Relaxed structures: LaYbO3

Films of LaYbO3 with (100) faces were cut to different thicknesses. Each has the bulk's composition, and bare surfaces. The in-plane lattice was held at the bulk's, and all atoms relaxed.

LaYbO3 (Pnma), relaxed in r2SCAN:
{"group": "Pnma", "cell": {"a": 6.001, "b": 8.483, "c": 5.81}, "sites": [["La", "4c", 0.0497, 0.25, 0.484], ["O", "4c", 0.0537, 0.75, 0.123], ["O", "8d", 0.1999, 0.5671, 0.6983], ["Yb", "4a", 0, 0, 0]]}

The (100) surface of LaYbO3 (Pnma), 6.0 Å film, relaxed in r2SCAN:
20
Lattice="8.4837 0 0 0 5.81 0 0 0 18.3671" pbc="T T F"
O 4.382 4.882 6.821
O 8.344 4.882 6.821
La 2.121 5.62 7.433
O 6.363 2.194 7.582
Yb 4.324 2.975 7.805
Yb 8.401 2.975 7.805
La 6.363 5.689 7.858
O 2.121 3.419 8.004
O 0.579 1.111 8.792
O 3.663 1.111 8.792
O 4.821 4.016 9.575
O 7.904 4.016 9.575
O 6.363 0.514 10.363
La 2.121 2.784 10.509
Yb 0.083 0.07 10.562
Yb 4.159 0.07 10.562
O 2.121 5.099 10.785
La 6.363 2.715 10.934
O 0.14 1.977 11.546
O 4.102 1.977 11.546

The (100) surface of LaYbO3 (Pnma), 6.0 Å film, relaxed in PBEsol:
20
Lattice="8.3678 0 0 0 5.7913 0 0 0 18.3671" pbc="T T F"
O 4.313 4.876 6.836
O 8.239 4.876 6.836
La 2.092 5.604 7.435
O 6.276 2.164 7.552
Yb 4.27 2.963 7.806
Yb 8.282 2.963 7.806
La 6.276 5.672 7.883
O 2.092 3.413 8.026
O 0.586 1.108 8.8
O 3.598 1.108 8.8
O 4.77 4.004 9.567
O 7.782 4.004 9.567
O 6.276 0.517 10.341
La 2.092 2.777 10.484
Yb 0.086 0.067 10.561
Yb 4.098 0.067 10.561
O 2.092 5.06 10.815
La 6.276 2.709 10.932
O 0.129 1.981 11.531
O 4.055 1.981 11.531

The (100) surface of LaYbO3 (Pnma), 9.0 Å film, relaxed in r2SCAN:
30
Lattice="8.4837 0 0 0 5.81 0 0 0 21.3583" pbc="T T F"
O 4.385 4.989 6.863
O 8.34 4.989 6.863
O 6.363 2.221 7.412
La 2.121 5.69 7.543
Yb 4.34 3.007 7.713
Yb 8.386 3.007 7.713
O 2.121 3.406 7.869
La 6.363 5.78 7.88
O 0.567 1.213 8.889
O 3.675 1.213 8.889
O 4.769 4.001 9.527
O 7.957 4.001 9.527
La 2.121 2.766 10.334
O 6.363 0.672 10.498
Yb 0 0 10.679
Yb 4.242 0 10.679
O 2.121 5.138 10.861
La 6.363 3.044 11.024
O 0.527 1.809 11.831
O 3.715 1.809 11.831
O 4.808 4.597 12.469
O 7.917 4.597 12.469
La 2.121 0.03 13.478
O 6.363 2.404 13.489
Yb 0.098 2.803 13.646
Yb 4.144 2.803 13.646
La 6.363 0.12 13.816
O 2.121 3.589 13.947
O 0.143 0.821 14.496
O 4.099 0.821 14.496

The (100) surface of LaYbO3 (Pnma), 9.0 Å film, relaxed in PBEsol:
30
Lattice="8.3678 0 0 0 5.7913 0 0 0 21.3583" pbc="T T F"
O 4.318 5.004 6.893
O 8.233 5.004 6.893
O 6.276 2.211 7.399
La 2.092 5.69 7.551
Yb 4.284 3.014 7.724
Yb 8.268 3.014 7.724
O 2.092 3.416 7.881
La 6.276 5.784 7.916
O 0.572 1.225 8.906
O 3.612 1.225 8.906
O 4.705 3.991 9.542
O 7.847 3.991 9.542
La 2.092 2.765 10.323
O 6.276 0.688 10.457
Yb 0 0 10.679
Yb 4.184 0 10.679
O 2.092 5.104 10.901
La 6.276 3.026 11.036
O 0.521 1.8 11.816
O 3.663 1.8 11.816
O 4.756 4.566 12.453
O 7.796 4.566 12.453
La 2.092 0.008 13.442
O 6.276 2.375 13.477
Yb 0.1 2.778 13.635
Yb 4.084 2.778 13.635
La 6.276 0.101 13.807
O 2.092 3.58 13.959
O 0.134 0.787 14.465
O 4.049 0.787 14.465

The (100) surface of LaYbO3 (Pnma), 12.0 Å film, relaxed in r2SCAN:
40
Lattice="8.4837 0 0 0 5.81 0 0 0 24.3495" pbc="T T F"
O 4.371 4.986 6.883
O 8.354 4.986 6.883
O 6.363 2.229 7.364
La 2.121 5.678 7.549
Yb 4.338 2.998 7.725
Yb 8.387 2.998 7.725
La 6.363 5.794 7.837
O 2.121 3.393 7.873
O 0.585 1.21 8.906
O 3.657 1.21 8.906
O 4.765 3.925 9.575
O 7.961 3.925 9.575
O 6.363 0.667 10.313
La 2.121 2.721 10.349
Yb 4.268 5.781 10.645
Yb 8.457 5.781 10.645
O 2.121 5.098 10.83
La 6.363 2.956 11.037
O 0.562 1.693 11.895
O 3.68 1.693 11.895
O 4.804 4.598 12.454
O 7.922 4.598 12.454
La 2.121 0.051 13.312
O 6.363 2.193 13.519
Yb 0.027 2.876 13.704
Yb 4.215 2.876 13.704
O 2.121 3.572 14.037
La 6.363 5.626 14
O 0.523 1.02 14.775
O 3.719 1.02 14.775
O 4.827 4.115 15.444
O 7.899 4.115 15.444
O 6.363 0.488 16.476
La 2.121 2.889 16.513
Yb 0.096 0.093 16.624
Yb 4.145 0.093 16.624
La 6.363 2.773 16.8
O 2.121 5.134 16.986
O 0.129 2.081 17.467
O 4.113 2.081 17.467

The (100) surface of LaYbO3 (Pnma), 12.0 Å film, relaxed in PBEsol:
40
Lattice="8.3678 0 0 0 5.7913 0 0 0 24.3495" pbc="T T F"
O 4.307 4.978 6.913
O 8.244 4.978 6.913
O 6.276 2.197 7.35
La 2.092 5.657 7.576
Yb 4.285 2.986 7.741
Yb 8.267 2.986 7.741
O 2.092 3.382 7.898
La 6.276 5.777 7.869
O 0.583 1.207 8.919
O 3.601 1.207 8.919
O 4.705 3.912 9.588
O 7.847 3.912 9.588
O 6.276 0.688 10.312
La 2.092 2.713 10.344
Yb 4.212 5.761 10.652
Yb 8.339 5.761 10.652
O 2.092 5.069 10.837
La 6.276 2.946 11.057
O 0.554 1.689 11.891
O 3.63 1.689 11.891
O 4.738 4.585 12.459
O 7.813 4.585 12.459
La 2.092 0.051 13.293
O 6.276 2.174 13.512
Yb 0.029 2.865 13.698
Yb 4.155 2.865 13.698
O 2.092 3.584 14.038
La 6.276 5.608 14.005
O 0.521 1.016 14.762
O 3.663 1.016 14.762
O 4.767 4.103 15.431
O 7.784 4.103 15.431
O 6.276 0.486 16.451
La 2.092 2.881 16.48
Yb 0.101 0.09 16.609
Yb 4.083 0.09 16.609
La 6.276 2.762 16.773
O 2.092 5.093 16.999
O 0.124 2.082 17.437
O 4.06 2.082 17.437
